Tetragonal CrTi3HfN5 from first principles

This crystal was built from CrTi3ZrN5 (I4mm; itself made from TiN by substitution) by replacing Zr by Hf.

PBEsol: plane-wave DFT, gave the structure
PET-OMat-S: machine-learned potential, relaxed for itself

Computing times, on virtual CPUs of a shared Intel Xeon (Granite Rapids) server
Method | k-points | One run
PBEsol | 11×11×11 | 79 s on 8 CPUs
r2SCAN | 11×11×11 | 4.2 min on 4 CPUs
HSE06 | 6×6×6 | 3.7 min on 8 CPUs
PET-OMat-S | n/a | under 1 s on 1 CPU
One run is the wall time to compute the 10-atom cell from scratch, at fixed geometry with those k-points, plus any analysis of its bands, orbitals and charges, which differs between methods.

Bulk CrTi3HfN5 was computed with parallel spins. At its relaxed geometry under PBEsol, the lower of two antiparallel starts ends within 15 meV per magnetic atom, so the true order is left open.

The crystal is tetragonal (I4mm). Its primitive cell in JSON:
{"lattice_angstrom": [[-3.0214, 0.0, 0.0], [0.0, -3.0214, 0.0], [-1.5107, 1.5107, 10.6054]], "species": ["N", "N", "N", "N", "N", "Ti", "Ti", "Ti", "Cr", "Hf"], "fractional": [[0.0994, 0.9006, 0.8012], [0.698, 0.302, 0.6041], [0.2975, 0.7025, 0.405], [0.9014, 0.0986, 0.1972], [0.5037, 0.4963, 0.9926], [0.5988, 0.4012, 0.8025], [0.199, 0.801, 0.602], [0.7944, 0.2056, 0.4113], [0.0049, 0.9951, 0.9902], [0.403, 0.597, 0.194]]}

Method | Formation energy (eV/atom) | Spin moment per atom (μB) | Volume per atom (Å³) | Bulk modulus (GPa)
PBEsol | −1.611 | 0.23 | 9.68 | n/a
PET-OMat-S | −1.507 | n/a | 10.00 | 251

It has no band gap in PBEsol, and the states at the Fermi level are mainly Ti d and Cr d.

At 0 K, PET-OMat-S finds no imaginary vibration in a supercell of 40 atoms.